Relaxed structures: Hf2TiSe6

Sheets with different numbers of layers were taken from layered Hf2TiSe6, stacked as in the bulk. Each sheet stands free in vacuum, and its atoms and in-plane lattice relaxed.

A sheet of Hf2TiSe6 (C2/m), 1 layer, relaxed in PBE+D3(BJ) (VASP):
9
Lattice="3.6568 0 0 -1.8284 9.493 0 0 0 16.2233" pbc="T T F"
Se 0 4.228 6.5
Se 1.828 7.454 6.543
Se 1.828 0.978 6.569
Ti 0 0 8.112
Hf 1.828 3.129 8.095
Hf 0 6.364 8.128
Se 0 2.039 9.681
Se 1.828 5.265 9.723
Se 0 8.515 9.655

A sheet of Hf2TiSe6 (C2/m), 2 layers, relaxed in PBE+D3(BJ) (VASP):
18
Lattice="3.6496 0 0 -1.8248 9.4745 0 0 0 22.2264" pbc="T T F"
Se 0 4.221 6.472
Se 1.825 7.447 6.528
Se 1.825 0.966 6.557
Ti 0 0.005 8.121
Hf 1.825 3.122 8.065
Hf 0 6.352 8.108
Se 0 8.493 9.649
Se 0 2.047 9.663
Se 1.825 5.248 9.697
Se 1.825 7.391 12.529
Se 1.825 1.118 12.564
Se 0 4.146 12.578
Ti 1.825 3.16 14.105
Hf 0 6.287 14.119
Hf 0 0.042 14.161
Se 0 2.199 15.67
Se 1.825 5.192 15.698
Se 0 8.418 15.755
